Relaxed structures: SnSi7C8

In SnSi7C8, every Sn atom was replaced by Ge, Nb, Hf or Pb. Each began in the structure of SnSi7C8, and the atoms and the lattice relaxed within its symmetry.

NbSi7C8 (P3m1), relaxed in PBE (VASP):
{"group": "P3m1", "cell": {"a": 3.124, "c": 20.798}, "sites": [["C", "1a", 0, 0, 0.0022], ["C", "1a", 0, 0, 0.2452], ["C", "1a", 0, 0, 0.4876], ["C", "1a", 0, 0, 0.759], ["C", "1b", "1/3", "2/3", 0.1234], ["C", "1b", "1/3", "2/3", 0.6385], ["C", "1c", "2/3", "1/3", 0.3662], ["C", "1c", "2/3", "1/3", 0.8804], ["Nb", "1a", 0, 0, 0.5919], ["Si", "1a", 0, 0, 0.094], ["Si", "1a", 0, 0, 0.3371], ["Si", "1a", 0, 0, 0.8509], ["Si", "1b", "1/3", "2/3", 0.2154], ["Si", "1b", "1/3", "2/3", 0.729], ["Si", "1c", "2/3", "1/3", 0.4589], ["Si", "1c", "2/3", "1/3", 0.9724]]}

HfSi7C8 (P3m1), unstable to distortion according to a learned potential, relaxed in PBE (VASP):
{"group": "P3m1", "cell": {"a": 3.147, "c": 20.819}, "sites": [["C", "1a", 0, 0, 0.0021], ["C", "1a", 0, 0, 0.2446], ["C", "1a", 0, 0, 0.4865], ["C", "1a", 0, 0, 0.7596], ["C", "1b", "1/3", "2/3", 0.123], ["C", "1b", "1/3", "2/3", 0.6406], ["C", "1c", "2/3", "1/3", 0.3652], ["C", "1c", "2/3", "1/3", 0.8805], ["Hf", "1a", 0, 0, 0.5938], ["Si", "1a", 0, 0, 0.0938], ["Si", "1a", 0, 0, 0.3363], ["Si", "1a", 0, 0, 0.8513], ["Si", "1b", "1/3", "2/3", 0.2149], ["Si", "1b", "1/3", "2/3", 0.7298], ["Si", "1c", "2/3", "1/3", 0.4576], ["Si", "1c", "2/3", "1/3", 0.9725]]}

PbSi7C8 (P3m1), relaxed in PBE (VASP):
{"group": "P3m1", "cell": {"a": 3.167, "c": 20.964}, "sites": [["C", "1a", 0, 0, 0.003], ["C", "1a", 0, 0, 0.2436], ["C", "1a", 0, 0, 0.4821], ["C", "1a", 0, 0, 0.7624], ["C", "1b", "1/3", "2/3", 0.1229], ["C", "1b", "1/3", "2/3", 0.645], ["C", "1c", "2/3", "1/3", 0.3635], ["C", "1c", "2/3", "1/3", 0.8823], ["Pb", "1a", 0, 0, 0.5927], ["Si", "1a", 0, 0, 0.0934], ["Si", "1a", 0, 0, 0.3341], ["Si", "1a", 0, 0, 0.8528], ["Si", "1b", "1/3", "2/3", 0.2137], ["Si", "1b", "1/3", "2/3", 0.7328], ["Si", "1c", "2/3", "1/3", 0.4545], ["Si", "1c", "2/3", "1/3", 0.9731]]}
